Relaxed structures: LaIr2Zn2B

One point defect at a time was put into LaIr2Zn2B: Zn-on-B antisite; La vacancy. The perfect cell has 24 atoms. Its lattice was held, and the atoms relaxed.

LaIr2Zn2B (P4/mmm), relaxed in PBEsol:
{"group": "P4/mmm", "cell": {"a": 4.124, "c": 5.676}, "sites": [["B", "1b", 0, 0, 0.5], ["Ir", "2e", 0, 0.5, 0.5], ["La", "1a", 0, 0, 0], ["Zn", "2h", 0.5, 0.5, 0.2187]]}

LaIr2Zn2B (P4/mmm), relaxed in r2SCAN+D3(BJ)-ATM:
{"group": "P4/mmm", "cell": {"a": 4.137, "c": 5.713}, "sites": [["B", "1b", 0, 0, 0.5], ["Ir", "2e", 0, 0.5, 0.5], ["La", "1a", 0, 0, 0], ["Zn", "2h", 0.5, 0.5, 0.2203]]}

A neutral Zn-on-B antisite in LaIr2Zn2B (P4/mmm), 24-atom cell, relaxed in r2SCAN:
{"group": "I4mm", "cell": {"a": 8.292, "c": 11.47}, "sites": [["B", "2a", 0, 0, 0.7781], ["B", "4b", 0, 0.5, 0.2448], ["Ir", "8d", 0, 0.2461, 0.7505], ["Ir", "8d", 0, 0.2643, 0.2297], ["La", "2a", 0, 0, 0.0122], ["La", "2a", 0, 0, 0.5462], ["La", "4b", 0, 0.5, 0.496], ["Zn", "2a", 0, 0, 0.3148], ["Zn", "8c", 0.2371, 0.2371, 0.3805], ["Zn", "8c", 0.2497, 0.2497, 0.6034]]}

A neutral Zn-on-B antisite in LaIr2Zn2B (P4/mmm), 24-atom cell, relaxed in PBEsol:
{"group": "I4mm", "cell": {"a": 8.247, "c": 11.352}, "sites": [["B", "2a", 0, 0, 0.7816], ["B", "4b", 0, 0.5, 0.2453], ["Ir", "8d", 0, 0.2464, 0.7501], ["Ir", "8d", 0, 0.2627, 0.2285], ["La", "2a", 0, 0, 0.0129], ["La", "2a", 0, 0, 0.5486], ["La", "4b", 0, 0.5, 0.496], ["Zn", "2a", 0, 0, 0.3183], ["Zn", "8c", 0.2368, 0.2368, 0.3811], ["Zn", "8c", 0.249, 0.249, 0.6015]]}

A neutral Zn-on-B antisite in LaIr2Zn2B (P4/mmm), 24-atom cell, relaxed in r2SCAN+D3(BJ)-ATM:
{"group": "I4mm", "cell": {"a": 8.274, "c": 11.426}, "sites": [["B", "2a", 0, 0, 0.7785], ["B", "4b", 0, 0.5, 0.2445], ["Ir", "8d", 0, 0.2462, 0.7508], ["Ir", "8d", 0, 0.2639, 0.2295], ["La", "2a", 0, 0, 0.0121], ["La", "2a", 0, 0, 0.5463], ["La", "4b", 0, 0.5, 0.4956], ["Zn", "2a", 0, 0, 0.3155], ["Zn", "8c", 0.2368, 0.2368, 0.3808], ["Zn", "8c", 0.2495, 0.2495, 0.603]]}

A neutral La vacancy in LaIr2Zn2B (P4/mmm), 24-atom cell, relaxed in r2SCAN:
{"group": "I4/mmm", "cell": {"a": 8.292, "c": 11.47}, "sites": [["B", "4d", 0, 0.5, 0.25], ["B", "4e", 0, 0, 0.2351], ["Ir", "16n", 0, 0.2492, 0.2576], ["La", "2b", 0, 0, 0.5], ["La", "4c", 0, 0.5, 0], ["Zn", "16m", 0.2384, 0.2384, 0.1101]]}

A neutral La vacancy in LaIr2Zn2B (P4/mmm), 24-atom cell, relaxed in PBEsol:
{"group": "I4/mmm", "cell": {"a": 8.247, "c": 11.352}, "sites": [["B", "4d", 0, 0.5, 0.25], ["B", "4e", 0, 0, 0.2322], ["Ir", "16n", 0, 0.2489, 0.2581], ["La", "2b", 0, 0, 0.5], ["La", "4c", 0, 0.5, 0], ["Zn", "16m", 0.2383, 0.2383, 0.1091]]}

A neutral La vacancy in LaIr2Zn2B (P4/mmm), 24-atom cell, relaxed in r2SCAN+D3(BJ)-ATM:
{"group": "I4/mmm", "cell": {"a": 8.274, "c": 11.426}, "sites": [["B", "4d", 0, 0.5, 0.25], ["B", "4e", 0, 0, 0.2338], ["Ir", "16n", 0, 0.2491, 0.2577], ["La", "2b", 0, 0, 0.5], ["La", "4c", 0, 0.5, 0], ["Zn", "16m", 0.2382, 0.2382, 0.1097]]}
